Relaxed structures: LaRh2Zn5

In LaRh2Zn5, one Zn atom in 20 (9-fold site) was replaced by Ga, Ag or In. All runs used one cell of 32 atoms, in which the atoms and the lattice relaxed.

LaRh2Zn5 (Immm), relaxed in HSE06:
{"group": "Immm", "cell": {"a": 4.048, "b": 7.601, "c": 9.312}, "sites": [["La", "2a", 0, 0, 0], ["Rh", "4j", 0, 0.5, 0.2641], ["Zn", "2d", 0, 0.5, 0], ["Zn", "8l", 0, 0.18, 0.3388]]}

Ga substituting for Zn (9-fold site) in LaRh2Zn5 (Immm), 1 in 20, relaxed in r2SCAN:
32
Lattice="-7.9954 0 0 -3.9977 7.484 -0.0203 3.9977 0.0249 -9.3161" pbc="T T T"
La 0 0.029 -9.31
Zn -1.983 2.441 -7.925
Zn 1.983 2.441 -7.925
Zn -6.001 5.122 -7.863
Zn -1.994 5.122 -7.863
Rh -2.039 0.055 -7.097
Rh 2.039 0.055 -7.097
Rh 0 3.746 -6.866
Rh -3.998 3.757 -6.881
Zn 0 1.345 -6.11
Ga -3.998 1.392 -6.12
Zn -7.995 6.134 -6.095
Zn -3.998 6.176 -6.133
La -5.994 3.747 -4.669
La -2.001 3.747 -4.669
Zn -5.988 7.463 -4.659
Zn -2.007 7.463 -4.659
Zn -3.998 1.34 -3.233
Zn 0 1.33 -3.21
Zn -7.995 6.138 -3.227
Zn -3.998 6.153 -3.236
Rh -7.995 3.731 -2.475
Rh -3.998 3.753 -2.474
Rh -9.989 7.48 -2.199
Rh -6.002 7.48 -2.199
Zn -5.989 2.405 -1.457
Zn -2.006 2.405 -1.457
Zn -9.99 5.076 -1.457
Zn -6.001 5.076 -1.457
Zn -7.995 3.77 -0.019
Zn -3.998 3.751 -0.012
La -3.998 7.482 -0.031

Ga substituting for Zn (9-fold site) in LaRh2Zn5 (Immm), 1 in 20, relaxed in PBEsol:
32
Lattice="-7.8788 0 0 -3.9394 7.4947 -0.0242 3.9394 0.0301 -9.1934" pbc="T T T"
La 0 0.034 -9.184
Zn -1.955 2.447 -7.836
Zn 1.955 2.447 -7.836
Zn -5.916 5.131 -7.776
Zn -1.963 5.131 -7.776
Rh -2.011 0.057 -7.039
Rh 2.011 0.057 -7.039
Rh -3.939 3.764 -6.756
Rh 0 3.746 -6.744
Zn 0 1.347 -6.011
Ga -3.939 1.396 -6.026
Zn -7.879 6.141 -6.008
Zn -3.939 6.186 -6.049
La -5.908 3.758 -4.609
La -1.971 3.758 -4.609
Zn -5.901 7.472 -4.602
Zn -1.978 7.472 -4.602
Zn -3.939 1.346 -3.197
Zn 0 1.335 -3.179
Zn -7.879 6.151 -3.203
Zn -3.939 6.167 -3.207
Rh -7.879 3.742 -2.479
Rh -3.939 3.765 -2.481
Rh -9.841 7.493 -2.14
Rh -5.917 7.493 -2.14
Zn -5.901 2.412 -1.43
Zn -1.978 2.412 -1.43
Zn -9.844 5.086 -1.426
Zn -5.914 5.086 -1.426
Zn -7.879 3.772 -0.02
Zn -3.939 3.764 -0.016
La -3.939 7.493 -0.038

Ga substituting for Zn (9-fold site) in LaRh2Zn5 (Immm), 1 in 20, relaxed in HSE06:
32
Lattice="-8.0544 0 0 -4.0272 7.6018 -0.0239 4.0272 0.0298 -9.3532" pbc="T T T"
La 0 0.033 -9.345
Zn -1.996 2.473 -7.909
Zn 1.996 2.473 -7.909
Zn -6.044 5.223 -7.848
Zn -2.01 5.223 -7.848
Rh -2.062 0.066 -7.117
Rh 2.062 0.066 -7.117
Rh -4.027 3.82 -6.913
Rh 0 3.817 -6.901
Ga -4.027 1.436 -6.2
Zn 0 1.386 -6.19
Zn -8.054 6.229 -6.164
Zn -4.027 6.271 -6.207
La -6.037 3.803 -4.693
La -2.018 3.803 -4.693
Zn -6.04 7.594 -4.68
Zn -2.014 7.594 -4.68
Zn -4.027 1.369 -3.21
Zn 0 1.359 -3.173
Zn -8.054 6.217 -3.193
Zn -4.027 6.234 -3.202
Rh -8.054 3.785 -2.482
Rh -4.027 3.806 -2.48
Rh -10.061 7.594 -2.214
Rh -6.047 7.594 -2.214
Zn -6.033 2.426 -1.512
Zn -2.021 2.426 -1.512
Zn -10.064 5.164 -1.518
Zn -6.045 5.164 -1.518
Zn -8.054 3.825 -0.019
Zn -4.027 3.809 -0.013
La -4.027 7.596 -0.033

Ag substituting for Zn (9-fold site) in LaRh2Zn5 (Immm), 1 in 20, relaxed in r2SCAN:
32
Lattice="-8.055 0 0 -4.0275 7.5195 0.037 4.0275 -0.0453 -9.2648" pbc="T T T"
La -4.028 -0.035 -9.251
La -4.028 7.459 -9.224
Zn -6.047 5.041 -7.838
Zn -2.008 5.041 -7.838
Zn -2.037 2.361 -7.746
Zn 2.037 2.361 -7.746
Rh -5.992 7.434 -7.095
Rh -2.063 7.434 -7.095
Rh 0 3.737 -6.798
Rh -4.028 3.798 -6.823
Zn 0 1.323 -6.09
Zn -8.055 6.151 -6.092
Zn -4.028 6.155 -6.036
Ag -4.028 1.3 -5.849
La -6.047 3.772 -4.619
La -2.008 3.772 -4.619
Zn -6 7.476 -4.616
Zn -2.055 7.476 -4.616
Zn 0 1.347 -3.185
Zn -4.028 1.343 -3.115
Zn -8.055 6.192 -3.138
Zn -4.028 6.172 -3.15
Rh -8.055 3.768 -2.447
Rh -4.028 3.759 -2.427
Rh -6.051 -0.002 -2.193
Rh -2.004 -0.002 -2.193
Zn -6.047 2.412 -1.455
Zn -2.008 2.412 -1.455
Zn -10.071 5.099 -1.438
Zn -6.039 5.099 -1.438
Zn -8.055 3.707 0.003
Zn -4.028 3.746 0.018

Ag substituting for Zn (9-fold site) in LaRh2Zn5 (Immm), 1 in 20, relaxed in PBEsol:
32
Lattice="-7.9385 0 0 -3.9692 7.5165 0.0438 3.9692 -0.0541 -9.1524" pbc="T T T"
La -3.969 -0.048 -9.139
Zn 0 3.669 -9.128
Zn -5.963 5.033 -7.757
Zn -1.975 5.033 -7.757
Zn -2.01 2.355 -7.662
Zn 2.01 2.355 -7.662
Rh -5.899 7.424 -7.032
Rh -2.039 7.424 -7.032
Rh 0 3.739 -6.677
Rh -3.969 3.804 -6.702
Zn 0 1.322 -6.002
Zn -7.938 6.152 -5.991
Zn -3.969 6.154 -5.922
Ag -3.969 1.299 -5.81
La -5.957 3.763 -4.56
La -1.982 3.763 -4.56
Zn -5.925 7.478 -4.551
Zn -2.013 7.478 -4.551
Zn 0 1.342 -3.163
Zn -3.969 1.336 -3.096
Zn -7.938 6.18 -3.113
Zn -3.969 6.164 -3.118
Rh -3.969 3.75 -2.426
Rh -7.938 3.757 -2.443
Rh -5.964 -0.006 -2.133
Rh -1.974 -0.006 -2.133
Zn -5.96 2.406 -1.409
Zn -1.979 2.406 -1.409
Zn -9.925 5.092 -1.404
Zn -5.952 5.092 -1.404
Zn -7.938 3.707 0.009
La -7.938 7.498 0.042

Ag substituting for Zn (9-fold site) in LaRh2Zn5 (Immm), 1 in 20, relaxed in HSE06:
32
Lattice="-8.1353 0 0 -4.0677 7.6359 0.0344 4.0677 -0.0426 -9.2858" pbc="T T T"
La -4.068 -0.029 -9.268
Zn 0 3.755 -9.268
Zn -6.105 5.134 -7.798
Zn -2.03 5.134 -7.798
Zn -2.069 2.389 -7.709
Zn 2.069 2.389 -7.709
Rh -6.047 7.554 -7.113
Rh -2.088 7.554 -7.113
Rh 0 3.796 -6.816
Rh -4.068 3.851 -6.842
Zn 0 1.354 -6.16
Zn -8.135 6.245 -6.158
Zn -4.068 6.238 -6.114
Ag -4.068 1.325 -5.894
La -6.106 3.831 -4.63
La -2.029 3.831 -4.63
Zn -6.069 7.6 -4.631
Zn -2.066 7.6 -4.631
Zn -4.068 1.372 -3.103
Zn 0 1.377 -3.138
Zn -8.135 6.274 -3.097
Zn -4.068 6.259 -3.106
Rh -8.135 3.823 -2.45
Rh -4.068 3.814 -2.431
Rh -6.11 -0.001 -2.202
Rh -2.025 -0.001 -2.202
Zn -6.105 2.439 -1.508
Zn -2.03 2.439 -1.508
Zn -10.172 5.19 -1.497
Zn -6.098 5.19 -1.497
Zn -8.135 3.782 0.002
La -8.135 7.623 0.032

In substituting for Zn (9-fold site) in LaRh2Zn5 (Immm), 1 in 20, relaxed in r2SCAN:
32
Lattice="-8.0205 0 0 -4.0102 7.5512 0.0187 4.0102 -0.023 -9.3235" pbc="T T T"
La -4.01 7.518 -9.296
Zn -1.991 2.406 -7.892
Zn 1.991 2.406 -7.892
Zn -6.044 5.11 -7.888
Zn -1.977 5.11 -7.888
Rh -5.975 7.512 -7.112
Rh -2.045 7.512 -7.112
Rh 0 3.741 -6.866
Rh -4.01 3.865 -6.921
Zn 0 1.349 -6.092
Zn -8.02 6.138 -6.135
In -4.01 1.384 -6.014
Zn -4.01 6.201 -6.04
La -6.027 3.819 -4.645
La -1.993 3.819 -4.645
Zn -5.968 7.443 -4.618
Zn -2.053 7.443 -4.618
Zn 0 1.346 -3.208
Zn -8.02 6.207 -3.168
Zn -4.01 6.201 -3.186
Zn -4.01 1.354 -3.143
Rh -8.02 3.762 -2.477
Rh -4.01 3.792 -2.448
Rh -10.036 7.545 -2.15
Rh -6.005 7.545 -2.15
Zn -6.009 2.42 -1.469
Zn -2.012 2.42 -1.469
Zn -10.019 5.118 -1.454
Zn -6.022 5.118 -1.454
Zn -8.02 3.757 -0.029
Zn -4.01 3.77 0
La -4.01 7.547 0.002

In substituting for Zn (9-fold site) in LaRh2Zn5 (Immm), 1 in 20, relaxed in PBEsol:
32
Lattice="-7.9017 0 0 -3.9508 7.5601 0.0187 3.9508 -0.0233 -9.2006" pbc="T T T"
La -3.951 7.524 -9.174
Zn -1.959 2.411 -7.804
Zn 1.959 2.411 -7.804
Zn -5.955 5.118 -7.801
Zn -1.947 5.118 -7.801
Rh -5.889 7.523 -7.049
Rh -2.013 7.523 -7.049
Rh -3.951 3.872 -6.791
Rh 0 3.751 -6.744
Zn 0 1.354 -5.999
Zn -7.902 6.15 -6.027
Zn -3.951 6.213 -5.954
In -3.951 1.391 -5.931
La -5.937 3.828 -4.588
La -1.964 3.828 -4.588
Zn -5.884 7.446 -4.554
Zn -2.018 7.446 -4.554
Zn 0 1.346 -3.181
Zn -3.951 1.349 -3.102
Zn -7.902 6.21 -3.143
Zn -3.951 6.205 -3.144
Rh -7.902 3.764 -2.479
Rh -3.951 3.79 -2.46
Rh -9.888 7.552 -2.086
Rh -5.915 7.552 -2.086
Zn -5.921 2.421 -1.435
Zn -1.981 2.421 -1.435
Zn -9.87 5.121 -1.423
Zn -5.933 5.121 -1.423
Zn -7.902 3.759 -0.026
Zn -3.951 3.778 -0.006
La -3.951 7.554 0.008

In substituting for Zn (9-fold site) in LaRh2Zn5 (Immm), 1 in 20, relaxed in HSE06:
32
Lattice="-8.0777 0 0 -4.0389 7.6666 0.0098 4.0389 -0.0122 -9.3576" pbc="T T T"
La -4.039 7.649 -9.339
Zn -2.002 2.447 -7.879
Zn 2.002 2.447 -7.879
Zn -6.074 5.22 -7.861
Zn -2.004 5.22 -7.861
Rh -6.019 7.653 -7.139
Rh -2.059 7.653 -7.139
Rh -4.039 3.898 -6.958
Rh 0 3.819 -6.9
Zn 0 1.396 -6.166
Zn -8.078 6.242 -6.206
In -4.039 1.413 -6.051
Zn -4.039 6.28 -6.14
La -6.067 3.876 -4.673
La -2.011 3.876 -4.673
Zn -6.012 7.572 -4.641
Zn -2.066 7.572 -4.641
Zn 0 1.376 -3.17
Zn -4.039 6.278 -3.162
Zn -4.039 1.379 -3.145
Zn -8.078 6.29 -3.139
Rh -8.078 3.821 -2.492
Rh -4.039 3.843 -2.455
Rh -10.111 7.656 -2.165
Rh -6.045 7.656 -2.165
Zn -6.051 2.442 -1.532
Zn -2.027 2.442 -1.532
Zn -10.092 5.206 -1.514
Zn -6.063 5.206 -1.514
Zn -8.078 3.826 -0.038
Zn -4.039 3.831 -0.003
La -4.039 7.665 0.001
